Computed properties of In2PSb (I-42d)

The starting structure is a calculated one from the Alexandria database (agm002877815).

Structure relaxed by HSE06 in our DFT code. Relaxed separately: r2SCAN (our DFT code) and the machine-learned potential PET-OMat-S.

Computing times, on virtual CPUs of a shared AMD EPYC server
Method | k-points | One run
HSE06 (our DFT code) | 6×6×6 | 92 s on 8 CPUs
HSE06 (VASP) | 3×3×3 | not given
r2SCAN (our DFT code) | 6×6×6 | 95 s on 1 CPU
rMS-RPBEl (VASP) | 6×6×6 | not given
r2SCAN+D3(BJ) (our DFT code) | 6×6×6 | 42 s on 1 CPU
HISS (our DFT code) | 3×3×3 | 97 s on 1 CPU
PET-OMat-S | n/a | under 1 s on 1 CPU
One run is the wall time to compute the 8-atom cell from scratch, at fixed geometry with those k-points, plus any analysis of its bands, orbitals and charges, which differs between methods. Semilocal runs correct the energies, forces and stresses of HSE06 (VASP) and HISS (our DFT code) for a coarse k-mesh, and a single run's time leaves them out.

Spin-orbit coupling is left out of the properties listed below, though the crystal holds Sb. The formation energy's elemental references include orthorhombic P. The hardness isn't simulated, but is estimated as 0.151 times the shear modulus, by Teter's empirical rule. In tests on known covalent crystals, that was typically within 20% of the measured hardness, and at times 50% off. It leaves out the hardening of real samples by alloying, dopants and other defects.

The crystal is tetragonal (I-42d). Its primitive cell in extended XYZ format, in Å:
8
Lattice="-3.1144 3.1144 6.181 3.1144 -3.1144 6.181 3.1144 3.1144 -6.181" pbc="T T T"
P 3.114 0 3.091
P 0 0 6.181
In 1.557 1.351 4.636
In 4.466 1.557 1.545
In 1.557 1.763 -1.545
In -1.351 1.557 7.726
Sb 0 3.114 3.091
Sb 0 0 0

Property | HSE06 | r2SCAN | PET-OMat-S
Band gap (eV) | 0.70 | 0.42 | n/a
Formation energy (eV/atom) | −0.256 | −0.286 | −0.149
Volume per atom (Å³) | 29.98 | 30.09 | 31.07
Bulk modulus (GPa) | n/a | n/a | 46
Vickers hardness estimate (GPa) | n/a | n/a | 3.7

In HSE06 the gap is direct; the valence edge is mainly Sb p and P p; the conduction edge is mainly In s, Sb s and P s. PBEsol in our DFT code disagrees on the band gap, giving 0.00 eV. Local-orbital PBEsol in the program SIESTA disagrees on the band gap, giving 0.04 eV.

At 0 K, PBEsol in our DFT code finds no imaginary vibration at the zone centre.